Relaxed structures: Ti2NbCo

Films of Ti2NbCo with (110) faces were cut to different thicknesses. Each has the bulk's composition, and bare surfaces. Indices refer to the conventional cell of the ordered crystal (P4/mmm). The in-plane lattice was held at the bulk's, and all atoms relaxed.

Ti2NbCo (P4/mmm), relaxed in PBEsol (VASP):
{"group": "P4/mmm", "cell": {"a": 3.001, "c": 6.525}, "sites": [["Co", "1d", 0.5, 0.5, 0.5], ["Nb", "1c", 0.5, 0.5, 0], ["Ti", "2g", 0, 0, 0.28]]}

The (110) surface of Ti2NbCo (P4/mmm), 4.2 Å film, relaxed in r2SCAN (VASP):
8
Lattice="6.7197 0 0 0 4.251 0 0 0 15.1224" pbc="T T F"
Ti 1.973 2.125 6.437
Ti 4.746 2.125 6.437
Nb 0 0 6.745
Co 3.36 0 6.779
Co 3.36 2.125 8.343
Nb 0 2.125 8.378
Ti 1.973 0 8.686
Ti 4.746 0 8.686

The (110) surface of Ti2NbCo (P4/mmm), 4.2 Å film, relaxed in PBEsol (VASP):
8
Lattice="6.5254 0 0 0 4.2447 0 0 0 15.1224" pbc="T T F"
Ti 1.879 2.122 6.439
Ti 4.647 2.122 6.439
Nb 0 0 6.743
Co 3.263 0 6.789
Co 3.263 2.122 8.333
Nb 0 2.122 8.38
Ti 1.879 0 8.683
Ti 4.647 0 8.683

The (110) surface of Ti2NbCo (P4/mmm), 6.4 Å film, relaxed in r2SCAN (VASP):
12
Lattice="6.7197 0 0 0 4.251 0 0 0 17.2447" pbc="T T F"
Ti 1.956 2.125 6.459
Ti 4.763 2.125 6.459
Co 3.36 0 6.722
Nb 0 0 6.757
Ti 1.956 0 8.622
Ti 4.764 0 8.622
Nb 0 2.125 8.622
Co 3.36 2.125 8.622
Nb 0 0 10.487
Co 3.36 0 10.522
Ti 1.956 2.125 10.786
Ti 4.763 2.125 10.786

The (110) surface of Ti2NbCo (P4/mmm), 6.4 Å film, relaxed in PBEsol (VASP):
12
Lattice="6.5254 0 0 0 4.2447 0 0 0 17.2447" pbc="T T F"
Ti 1.86 2.122 6.477
Ti 4.666 2.122 6.477
Nb 0 0 6.698
Co 3.263 0 6.733
Ti 1.873 0 8.622
Ti 4.653 0 8.622
Nb 0 2.122 8.622
Co 3.263 2.122 8.622
Nb 0 0 10.547
Co 3.263 0 10.512
Ti 1.86 2.122 10.768
Ti 4.666 2.122 10.768

The (110) surface of Ti2NbCo (P4/mmm), 8.5 Å film, relaxed in r2SCAN (VASP):
16
Lattice="6.7197 0 0 0 4.251 0 0 0 19.3671" pbc="T T F"
Ti 1.95 2.125 6.483
Ti 4.769 2.125 6.483
Nb 0 0 6.673
Co 3.36 0 6.739
Co 3.36 2.125 8.542
Ti 1.913 0 8.627
Ti 4.807 0 8.627
Nb 0 2.125 8.588
Ti 1.913 2.125 10.741
Ti 4.807 2.125 10.741
Nb 0 0 10.779
Co 3.36 0 10.825
Co 3.36 2.125 12.628
Nb 0 2.125 12.694
Ti 1.95 0 12.884
Ti 4.769 0 12.884

The (110) surface of Ti2NbCo (P4/mmm), 8.5 Å film, relaxed in PBEsol (VASP):
16
Lattice="6.5254 0 0 0 4.2447 0 0 0 19.3671" pbc="T T F"
Ti 1.861 2.122 6.491
Ti 4.664 2.122 6.491
Nb 0 0 6.642
Co 3.263 0 6.752
Nb 0 2.122 8.55
Co 3.263 2.122 8.546
Ti 1.829 0 8.638
Ti 4.696 0 8.638
Ti 1.829 2.122 10.73
Ti 4.696 2.122 10.73
Nb 0 0 10.817
Co 3.263 0 10.821
Co 3.263 2.122 12.616
Nb 0 2.122 12.725
Ti 1.861 0 12.876
Ti 4.664 0 12.876
